Relaxed structures: MnFePtCo5

A uniaxial stress strained MnFePtCo5 along [001]. Positive strain is tensile. Indices refer to the conventional cell of the ordered crystal (Pmmm). On the tetragonal axes of the simpler crystal in which Mn and Fe aren't told apart, [001] is of the type <100>. The atoms and the rest of the lattice relaxed, so that the only stress is the imposed one.

MnFePtCo5 (Pmmm), spin-polarized, relaxed in PBEsol (GPAW):
{"group": "Pmmm", "cell": {"a": 3.529, "b": 5.066, "c": 5.067}, "sites": [["Co", "1e", 0, 0.5, 0], ["Co", "4v", 0.5, 0.2589, 0.2402], ["Fe", "1a", 0, 0, 0], ["Mn", "1g", 0, 0.5, 0.5], ["Pt", "1c", 0, 0, 0.5]]}

MnFePtCo5 (Pmmm), -1.2% uniaxial strain along [001], spin-polarized, relaxed in PBEsol (GPAW):
{"group": "Pmmm", "cell": {"a": 3.547, "b": 5.006, "c": 5.065}, "sites": [["Co", "1c", 0, 0, 0.5], ["Co", "4v", 0.5, 0.2412, 0.2594], ["Fe", "1a", 0, 0, 0], ["Mn", "1g", 0, 0.5, 0.5], ["Pt", "1e", 0, 0.5, 0]]}

MnFePtCo5 (Pmmm), -2.4% uniaxial strain along [001], spin-polarized, relaxed in PBEsol (GPAW):
{"group": "Pmmm", "cell": {"a": 3.564, "b": 4.945, "c": 5.065}, "sites": [["Co", "1c", 0, 0, 0.5], ["Co", "4v", 0.5, 0.2422, 0.2599], ["Fe", "1a", 0, 0, 0], ["Mn", "1g", 0, 0.5, 0.5], ["Pt", "1e", 0, 0.5, 0]]}

MnFePtCo5 (Pmmm), -3.6% uniaxial strain along [001], spin-polarized, relaxed in PBEsol (GPAW):
{"group": "Pmmm", "cell": {"a": 3.58, "b": 4.884, "c": 5.065}, "sites": [["Co", "1c", 0, 0, 0.5], ["Co", "4v", 0.5, 0.2433, 0.2606], ["Fe", "1a", 0, 0, 0], ["Mn", "1g", 0, 0.5, 0.5], ["Pt", "1e", 0, 0.5, 0]]}

MnFePtCo5 (Pmmm), -3.6% uniaxial strain along [001], other dimensions held, spin-polarized, relaxed in PBEsol (GPAW):
{"group": "Pmmm", "cell": {"a": 3.529, "b": 4.884, "c": 5.065}, "sites": [["Co", "1c", 0, 0, 0.5], ["Co", "4v", 0.5, 0.2443, 0.2619], ["Fe", "1a", 0, 0, 0], ["Mn", "1g", 0, 0.5, 0.5], ["Pt", "1e", 0, 0.5, 0]]}
